Relaxed structures: NbGeAs

In NbGeAs, every Nb atom was replaced by Ti, V or Ta. Each began in the structure of NbGeAs, and the atoms and the lattice relaxed within its symmetry.

NbGeAs (I4mm), relaxed in r2SCAN (our DFT code):
{"group": "I4mm", "cell": {"a": 3.404, "c": 8.502}, "sites": [["As", "2a", 0, 0, 0.3453], ["Ge", "2a", 0, 0, 0.6663], ["Nb", "2a", 0, 0, 0.9997]]}

NbGeAs (I4mm), relaxed in PBEsol (our DFT code):
{"group": "I4mm", "cell": {"a": 3.374, "c": 8.461}, "sites": [["As", "2a", 0, 0, 0.3443], ["Ge", "2a", 0, 0, 0.6669], ["Nb", "2a", 0, 0, 0.0001]]}

NbGeAs (I4mm), relaxed in LDA (VASP):
{"group": "I4mm", "cell": {"a": 3.368, "c": 8.436}, "sites": [["As", "2a", 0, 0, 0.3444], ["Ge", "2a", 0, 0, 0.6667], ["Nb", "2a", 0, 0, 0.0002]]}

NbGeAs (I4mm), relaxed in TM (VASP):
{"group": "I4mm", "cell": {"a": 3.369, "c": 8.461}, "sites": [["As", "2a", 0, 0, 0.3439], ["Ge", "2a", 0, 0, 0.6659], ["Nb", "2a", 0, 0, 0.0014]]}

NbGeAs (I4mm), relaxed in HSE06 (our DFT code):
{"group": "I4mm", "cell": {"a": 3.382, "c": 8.462}, "sites": [["As", "2a", 0, 0, 0.3446], ["Ge", "2a", 0, 0, 0.6671], ["Nb", "2a", 0, 0, 0.9995]]}

NbGeAs (I4mm), relaxed in optB88-vdW (CP2K):
{"group": "I4mm", "cell": {"a": 3.452, "c": 8.673}, "sites": [["As", "2a", 0, 0, 0.3471], ["Ge", "2a", 0, 0, 0.6659], ["Nb", "2a", 0, 0, 0.9982]]}

TiGeAs (I4mm), relaxed in PBEsol (our DFT code):
{"group": "I4mm", "cell": {"a": 3.329, "c": 8.451}, "sites": [["As", "2a", 0, 0, 0.3482], ["Ge", "2a", 0, 0, 0.6657], ["Ti", "2a", 0, 0, 0.9974]]}

TiGeAs (I4mm), relaxed in TM (VASP):
{"group": "I4mm", "cell": {"a": 3.328, "c": 8.435}, "sites": [["As", "2a", 0, 0, 0.3467], ["Ge", "2a", 0, 0, 0.6655], ["Ti", "2a", 0, 0, 0.9991]]}

TiGeAs (I4mm), relaxed in HSE06 (our DFT code):
{"group": "I4mm", "cell": {"a": 3.336, "c": 8.482}, "sites": [["As", "2a", 0, 0, 0.3489], ["Ge", "2a", 0, 0, 0.6658], ["Ti", "2a", 0, 0, 0.9966]]}

TiGeAs (I4mm), relaxed in optB88-vdW (CP2K):
{"group": "I4mm", "cell": {"a": 3.408, "c": 8.766}, "sites": [["As", "2a", 0, 0, 0.3546], ["Ge", "2a", 0, 0, 0.6638], ["Ti", "2a", 0, 0, 0.9929]]}

VGeAs (I4mm), relaxed in PBEsol (our DFT code):
{"group": "I4mm", "cell": {"a": 3.248, "c": 8.19}, "sites": [["As", "2a", 0, 0, 0.3482], ["Ge", "2a", 0, 0, 0.6646], ["V", "2a", 0, 0, 0.9986]]}

VGeAs (I4mm), relaxed in HSE06 (our DFT code):
{"group": "I4mm", "cell": {"a": 3.253, "c": 8.125}, "sites": [["As", "2a", 0, 0, 0.35], ["Ge", "2a", 0, 0, 0.6636], ["V", "2a", 0, 0, 0.9977]]}

VGeAs (I4mm), relaxed in optB88-vdW (CP2K):
{"group": "I4mm", "cell": {"a": 3.322, "c": 8.491}, "sites": [["As", "2a", 0, 0, 0.3528], ["Ge", "2a", 0, 0, 0.6631], ["V", "2a", 0, 0, 0.9954]]}

TaGeAs (I4mm), relaxed in PBEsol (our DFT code):
{"group": "I4mm", "cell": {"a": 3.373, "c": 8.452}, "sites": [["As", "2a", 0, 0, 0.3439], ["Ge", "2a", 0, 0, 0.6673], ["Ta", "2a", 0, 0, 0.0001]]}

TaGeAs (I4mm), relaxed in LDA (VASP):
{"group": "I4mm", "cell": {"a": 3.361, "c": 8.423}, "sites": [["As", "2a", 0, 0, 0.3442], ["Ge", "2a", 0, 0, 0.6671], ["Ta", "2a", 0, 0, 0]]}

TaGeAs (I4mm), relaxed in TM (VASP):
{"group": "I4mm", "cell": {"a": 3.367, "c": 8.447}, "sites": [["As", "2a", 0, 0, 0.3435], ["Ge", "2a", 0, 0, 0.6666], ["Ta", "2a", 0, 0, 0.0012]]}

TaGeAs (I4mm), relaxed in HSE06 (our DFT code):
{"group": "I4mm", "cell": {"a": 3.381, "c": 8.481}, "sites": [["As", "2a", 0, 0, 0.3443], ["Ge", "2a", 0, 0, 0.6676], ["Ta", "2a", 0, 0, 0.9994]]}

TaGeAs (I4mm), relaxed in optB88-vdW (CP2K):
{"group": "I4mm", "cell": {"a": 3.444, "c": 8.674}, "sites": [["As", "2a", 0, 0, 0.3469], ["Ge", "2a", 0, 0, 0.6662], ["Ta", "2a", 0, 0, 0.9983]]}

VGeAs (I4mm), held on the lattice of NbGeAs, relaxed in r2SCAN (our DFT code):
{"group": "I4mm", "cell": {"a": 3.404, "c": 8.502}, "sites": [["As", "2a", 0, 0, 0.3537], ["Ge", "2a", 0, 0, 0.6629], ["V", "2a", 0, 0, 0.9947]]}

VGeAs (I4mm), held on the lattice of NbGeAs, relaxed in PBEsol (our DFT code):
{"group": "I4mm", "cell": {"a": 3.374, "c": 8.461}, "sites": [["As", "2a", 0, 0, 0.3517], ["Ge", "2a", 0, 0, 0.6642], ["V", "2a", 0, 0, 0.9954]]}

VGeAs (I4mm), held on the lattice of NbGeAs, relaxed in TM (VASP):
{"group": "I4mm", "cell": {"a": 3.369, "c": 8.46}, "sites": [["As", "2a", 0, 0, 0.3505], ["Ge", "2a", 0, 0, 0.6652], ["V", "2a", 0, 0, 0.9956]]}

VGeAs (I4mm), held on the lattice of NbGeAs, relaxed in HSE06 (our DFT code):
{"group": "I4mm", "cell": {"a": 3.382, "c": 8.461}, "sites": [["As", "2a", 0, 0, 0.3552], ["Ge", "2a", 0, 0, 0.6622], ["V", "2a", 0, 0, 0.994]]}

VGeAs (I4mm), held on the lattice of NbGeAs, relaxed in optB88-vdW (CP2K):
{"group": "I4mm", "cell": {"a": 3.452, "c": 8.676}, "sites": [["As", "2a", 0, 0, 0.3562], ["Ge", "2a", 0, 0, 0.6632], ["V", "2a", 0, 0, 0.9919]]}
